Relaxed structures: Ru3Te8

In Ru3Te8, one Te atom in 24 (3-fold site) was replaced by P or I. All runs used one cell of 33 atoms, in which the atoms and the lattice relaxed.

Ru3Te8 (R-3), relaxed in r2SCAN+SOC (our DFT code):
{"group": "R-3", "cell": {"a": 9.351, "c": 10.914}, "sites": [["Ru", "9d", 0, 0.5, 0.5], ["Te", "6c", 0, 0, 0.1294], ["Te", "18f", 0.0025, 0.2611, 0.3767]]}

Ru3Te8 (R-3), relaxed in SCAN+rVV10 (VASP):
{"group": "R-3", "cell": {"a": 9.261, "c": 10.638}, "sites": [["Ru", "9d", 0, 0.5, 0.5], ["Te", "6c", 0, 0, 0.1315], ["Te", "18f", 0.0008, 0.2582, 0.3809]]}

P substituting for Te (3-fold site) in Ru3Te8 (R-3), 1 in 24, relaxed in r2SCAN (our DFT code):
33
Lattice="-9.3 0.0097 -0.0059 -4.6417 -8.0505 0.0431 0.0068 -0.063 10.919" pbc="T T T"
Te -5.863 -4.725 0.449
Te -2.231 -2.691 0.493
Te -5.836 -0.556 0.46
Te -4.63 -8.03 1.519
Ru -11.639 -6.709 1.892
Ru -9.291 -2.67 1.894
Ru -6.886 -6.613 2.014
Te -9.309 -5.35 2.293
Te -7.006 -2.633 3.111
Te -3.582 -4.854 3.235
Te -3.352 -0.563 3.22
P -6.03 -5.549 3.788
Te -1.237 -2.164 4.143
Te -6.886 -0.027 4.13
Te -9.269 -5.443 5.088
Ru -6.878 -4.189 5.354
Ru -11.623 -4.081 5.514
Ru -4.632 -0.063 5.464
Te -4.617 -2.757 5.878
Te -12.732 -6.078 6.806
Te -8.083 -2.207 6.813
Te -2.365 -0.066 6.803
Te -6.848 -5.456 7.709
Te -10.51 -7.517 7.786
Te -10.486 -3.336 7.774
Te -4.646 -2.751 8.709
Ru -4.633 -5.447 9.125
Ru -6.971 -1.417 9.133
Ru -2.318 -1.39 9.139
Te -9.297 -0.054 9.539
Te -8.117 -3.375 10.448
Te -8.096 -7.476 10.492
Te -11.712 -5.396 10.49

P substituting for Te (3-fold site) in Ru3Te8 (R-3), 1 in 24, relaxed in PBEsol (our DFT code):
33
Lattice="-9.184 0.006 0.0026 -4.5869 -7.9521 0.0457 -0.0032 -0.0612 10.69" pbc="T T T"
Te -5.753 -4.658 0.493
Te -2.25 -2.634 0.538
Te -5.746 -0.594 0.515
Te -13.761 -7.939 1.505
Ru -11.485 -6.637 1.848
Ru -9.182 -2.651 1.84
Ru -6.81 -6.555 1.958
Te -9.195 -5.296 2.221
Te -6.899 -2.624 3.015
Te -3.518 -4.747 3.118
Te -3.353 -0.584 3.107
P -5.967 -5.5 3.734
Te -10.362 -2.113 4.114
Te -11.443 -7.957 4.153
Te -9.167 -5.38 5.011
Ru -6.812 -4.127 5.27
Ru -4.589 -0.067 5.346
Ru -11.492 -4.053 5.401
Te -4.574 -2.726 5.738
Te -7.975 -2.126 6.623
Te -2.324 -0.069 6.625
Te -12.615 -6.015 6.65
Te -6.82 -5.356 7.618
Te -10.349 -7.404 7.698
Te -10.356 -3.327 7.67
Te -4.592 -2.719 8.551
Ru -4.591 -5.379 8.938
Ru -2.294 -1.374 8.932
Ru -6.889 -1.408 8.95
Te -9.186 -0.061 9.321
Te -7.994 -7.342 10.238
Te -11.541 -5.354 10.233
Te -8.055 -3.351 10.192

P substituting for Te (3-fold site) in Ru3Te8 (R-3), 1 in 24, relaxed in r2SCAN+SOC (our DFT code):
33
Lattice="-9.3028 0.0106 -0.0036 -4.6422 -8.0526 0.0431 0.0041 -0.0613 10.9437" pbc="T T T"
Te -5.865 -4.732 0.448
Te -2.238 -2.69 0.49
Te -5.839 -0.555 0.462
Te -4.633 -8.035 1.521
Ru -11.642 -6.716 1.897
Ru -9.298 -2.673 1.891
Ru -6.888 -6.616 2.02
Te -9.314 -5.353 2.297
Te -7.017 -2.637 3.124
Te -3.359 -0.56 3.233
Te -3.58 -4.86 3.253
P -6.035 -5.55 3.797
Te -1.236 -2.164 4.145
Te -6.893 -0.025 4.141
Te -9.274 -5.442 5.1
Ru -6.88 -4.189 5.364
Ru -11.627 -4.08 5.529
Ru -4.637 -0.06 5.476
Te -4.619 -2.756 5.89
Te -12.735 -6.07 6.836
Te -8.076 -2.203 6.835
Te -2.371 -0.062 6.823
Te -6.851 -5.449 7.725
Te -10.507 -7.517 7.807
Te -10.49 -3.325 7.784
Te -4.647 -2.75 8.728
Ru -4.637 -5.445 9.145
Ru -6.974 -1.416 9.155
Ru -2.319 -1.389 9.153
Te -9.301 -0.052 9.56
Te -8.09 -7.48 10.525
Te -11.719 -5.4 10.522
Te -8.123 -3.368 10.478

P substituting for Te (3-fold site) in Ru3Te8 (R-3), 1 in 24, relaxed in SCAN+rVV10 (VASP):
33
Lattice="-9.2032 0.007 -0.0009 -4.5956 -7.9731 0.0426 0.001 -0.0595 10.6999" pbc="T T T"
Te -5.78 -4.684 0.471
Te -2.231 -2.648 0.523
Te -5.771 -0.583 0.505
Te -4.587 -7.962 1.499
Ru -11.511 -6.654 1.85
Ru -9.198 -2.659 1.84
Ru -6.829 -6.571 1.955
Te -9.214 -5.309 2.223
Te -6.928 -2.623 3.023
Te -3.524 -4.777 3.133
Te -3.341 -0.569 3.128
P -5.967 -5.511 3.727
Te -11.444 -7.976 4.137
Te -10.385 -2.124 4.105
Te -9.18 -5.39 5.01
Ru -6.823 -4.135 5.266
Ru -11.514 -4.049 5.398
Ru -4.596 -0.052 5.353
Te -4.578 -2.727 5.742
Te -7.989 -2.151 6.639
Te -2.336 -0.072 6.641
Te -12.623 -6.014 6.655
Te -6.81 -5.378 7.6
Te -10.383 -7.435 7.685
Te -10.383 -3.326 7.66
Te -4.601 -2.723 8.556
Ru -4.595 -5.385 8.937
Ru -2.296 -1.379 8.948
Ru -6.9 -1.405 8.967
Te -9.204 -0.057 9.329
Te -11.581 -5.361 10.248
Te -8.06 -3.349 10.204
Te -8.008 -7.385 10.258

I substituting for Te (3-fold site) in Ru3Te8 (R-3), 1 in 24, relaxed in r2SCAN (our DFT code):
33
Lattice="-9.3597 -0.0062 0.0021 -4.6852 -8.0861 0.0077 -0.0025 -0.0092 10.9188" pbc="T T T"
Te -5.903 -4.791 0.476
Te -2.237 -2.73 0.484
Te -5.886 -0.582 0.474
Te -0.005 -0.006 1.405
Ru -7.062 -6.753 1.776
Ru -9.356 -2.695 1.826
Ru -11.719 -6.717 1.854
Te -9.364 -5.39 2.231
Te -3.409 -4.723 3.104
Te -7.1 -2.675 3.175
Te -3.455 -0.623 3.165
I -5.905 -6.017 4.117
Te -1.232 -2.076 4.123
Te -6.938 -0.021 4.123
Te -9.379 -5.4 5.066
Ru -2.359 -4.056 5.436
Ru -7.053 -4.037 5.509
Ru -4.693 -0.007 5.462
Te -4.698 -2.697 5.876
Te -12.803 -6.012 6.811
Te -8.179 -2.118 6.808
Te -2.435 -0.009 6.821
Te -10.601 -7.492 7.758
Te -6.919 -5.442 7.765
Te -10.562 -3.314 7.771
Te -4.678 -2.706 8.7
Ru -4.68 -5.403 9.108
Ru -7.009 -1.356 9.116
Ru -2.342 -1.354 9.102
Te -9.357 -0.015 9.508
Te -11.78 -5.395 10.438
Te -8.116 -3.322 10.444
Te -8.175 -7.524 10.467

I substituting for Te (3-fold site) in Ru3Te8 (R-3), 1 in 24, relaxed in PBEsol (our DFT code):
33
Lattice="-9.2463 -0.009 0.0047 -4.6309 -7.9889 0.0083 -0.0056 -0.0082 10.6695" pbc="T T T"
Te -5.791 -4.712 0.511
Te -2.235 -2.694 0.533
Te -5.824 -0.632 0.529
Te -4.635 -7.987 1.406
Ru -6.969 -6.656 1.745
Ru -11.584 -6.643 1.81
Ru -9.237 -2.66 1.788
Te -9.252 -5.322 2.158
Te -3.377 -4.616 2.97
Te -3.442 -0.626 3.046
Te -6.979 -2.664 3.054
Te -11.512 -7.992 4.088
I -5.845 -5.987 4.066
Te -1.173 -2.025 4.087
Te -9.266 -5.334 4.974
Ru -9.262 -7.995 5.348
Ru -2.334 -3.992 5.306
Ru -6.961 -3.999 5.372
Te -4.642 -2.664 5.715
Te -12.68 -5.95 6.613
Te -8.078 -2.066 6.607
Te -2.374 -0.044 6.621
Te -10.443 -7.385 7.638
Te -6.876 -5.36 7.635
Te -10.451 -3.317 7.646
Te -4.63 -2.673 8.525
Ru -4.625 -5.336 8.895
Ru -6.936 -1.339 8.906
Ru -2.329 -1.338 8.906
Te -0.008 -0.006 9.264
Te -11.606 -5.371 10.147
Te -8.093 -7.4 10.187
Te -8.061 -3.298 10.162

I substituting for Te (3-fold site) in Ru3Te8 (R-3), 1 in 24, relaxed in r2SCAN+SOC (our DFT code):
33
Lattice="-9.3578 -0.007 0.0009 -4.6849 -8.0846 0.0081 -0.0012 -0.0104 10.9664" pbc="T T T"
Te -5.902 -4.796 0.472
Te -2.239 -2.72 0.472
Te -5.891 -0.579 0.466
Te -0.006 -0.009 1.41
Ru -7.062 -6.758 1.786
Ru -9.354 -2.699 1.829
Ru -11.716 -6.721 1.864
Te -9.363 -5.393 2.241
Te -3.402 -4.722 3.135
Te -7.109 -2.679 3.2
Te -3.461 -0.621 3.184
I -5.906 -6.019 4.132
Te -1.235 -2.084 4.124
Te -6.932 -0.018 4.131
Te -9.376 -5.401 5.087
Ru -2.355 -4.059 5.464
Ru -7.049 -4.037 5.53
Ru -4.691 -0.01 5.485
Te -4.696 -2.699 5.902
Te -8.169 -2.115 6.844
Te -12.798 -6.005 6.853
Te -2.439 -0.01 6.857
Te -10.592 -7.495 7.785
Te -6.914 -5.436 7.789
Te -10.559 -3.308 7.79
Te -4.676 -2.706 8.737
Ru -2.339 -1.355 9.138
Ru -4.68 -5.402 9.151
Ru -7.008 -1.357 9.153
Te -9.354 -0.016 9.548
Te -8.166 -7.524 10.52
Te -11.781 -5.396 10.496
Te -8.113 -3.316 10.5

I substituting for Te (3-fold site) in Ru3Te8 (R-3), 1 in 24, relaxed in SCAN+rVV10 (VASP):
33
Lattice="-9.2703 -0.0076 0.0034 -4.6417 -8.0078 0.0068 -0.0041 -0.0071 10.6844" pbc="T T T"
Te -5.818 -4.734 0.489
Te -2.229 -2.704 0.526
Te -5.846 -0.614 0.513
Te -4.645 -8.008 1.401
Ru -6.987 -6.675 1.728
Ru -11.608 -6.661 1.815
Ru -9.267 -2.663 1.799
Te -9.272 -5.334 2.162
Te -3.369 -4.639 2.984
Te -7.019 -2.655 3.072
Te -3.442 -0.611 3.063
Te -11.526 -8.006 4.082
I -5.851 -5.986 4.052
Te -1.194 -2.038 4.084
Te -9.286 -5.345 4.978
Ru -2.332 -4.002 5.32
Ru -9.284 -8.01 5.353
Ru -6.979 -4.002 5.382
Te -4.653 -2.667 5.723
Te -12.698 -5.95 6.63
Te -8.097 -2.091 6.633
Te -2.394 -0.041 6.642
Te -10.484 -7.418 7.631
Te -6.876 -5.376 7.63
Te -10.481 -3.313 7.65
Te -4.64 -2.678 8.53
Ru -4.635 -5.349 8.897
Ru -6.95 -1.342 8.925
Ru -2.329 -1.341 8.914
Te -0.005 -0.006 9.279
Te -8.104 -7.439 10.209
Te -11.654 -5.374 10.171
Te -8.076 -3.292 10.19
